Computed properties of Sc2VNiO6 (P21/c)

Sc2VNiO6 was derived from Sc2MnNiO6 (P21/c) by replacing Mn by V.

Method
The geometry is from r2SCAN (VASP, 520 eV cutoff) under symmetry constraints. Single-point runs followed with the hybrid HSE06 (VASP) and N12 (VASP). Values from the machine-learned potential MACE-MPA-0 follow a separate relaxation.

Computing times, on virtual CPUs of a shared Intel Xeon server
Method | k-points | One run
r2SCAN (VASP) | 8×6×5 | not given
N12 (VASP) | 8×6×5 | not given
HSE06 (VASP) | 3×3×2 | not given
MACE-MPA-0 | n/a | under 1 s on 1 CPU
PBEsol+DMFT (w2dynamics) | 8×6×6 | 29 min on 16 CPUs
One run is the wall time to compute the 20-atom cell from scratch, at fixed geometry with those k-points, plus any analysis of its bands, orbitals and charges, which differs between methods. Semilocal runs correct the energies, forces and stresses of HSE06 (VASP) for a coarse k-mesh, and a single run's time leaves them out. DMFT's k-points and times are for primitive cells, which can have fewer atoms, and one run covers its bands and all the iterations of its loop.

N12 is a nonseparable gradient functional of the Minnesota family, fitted to molecules and solids. N12 typically makes a semiconductor's gap 0.9 eV too narrow. The HSE06 k-mesh is coarse, which can put its gap about 0.05 eV off. The density of states is a broadened average over interpolated bands, and can be 20% or more from the value at the Fermi level itself. The spins were started parallel, and another order may lie lower.

Properties
Property | Method and value
Band gap (eV) | r2SCAN gives 0.17, HSE06 gives 2.24, N12 gives 0.00
Formation energy (eV/atom) | r2SCAN gives −2.959
Spin moment per atom (μB) | r2SCAN gives 0.30, HSE06 gives 0.30, N12 gives 0.21
Volume per atom (Å³) | r2SCAN gives 10.07, MACE-MPA-0 gives 10.50
Bulk modulus (GPa) | MACE-MPA-0 gives 185
Density of states within 0.4 eV of E_F (states/eV per atom) | N12 gives 0.45

The r2SCAN gap is so narrow that the bands may be crossed or inverted. Dynamical mean-field theory (PBEsol+DMFT in w2dynamics; U = 8.9 eV and J = 0.93 eV on Ni d; U = 5.8 eV and J = 0.64 eV on V d; a static U of 8 eV on O p) describes the paramagnet at 600 K. Such results depend on U and J, and a gap is typically 0.6 eV off. The paramagnet is an insulator, whose states are 78% V and Ni d just below the gap and 83% just above. It has a gap of about 0.6 eV and unscreened d moments of up to 1.8 μB.

Stability
At 0 K, MACE-MPA-0 finds no imaginary vibration in a supercell of 80 atoms.

Structure
{"space_group": "P21/c (No. 14)", "abc_angstrom": [5.002, 5.374, 8.98], "angles": [90, 123.42, 90], "sites": [["O", "4e", 0.8652, 0.3212, 0.0607], ["O", "4e", 0.24, 0.3035, 0.4197], ["O", "4e", 0.6012, 0.4364, 0.2428], ["Sc", "4e", 0.2226, 0.5745, 0.246], ["V", "2d", 0.5, 0, 0.5], ["Ni", "2a", 0, 0, 0]]}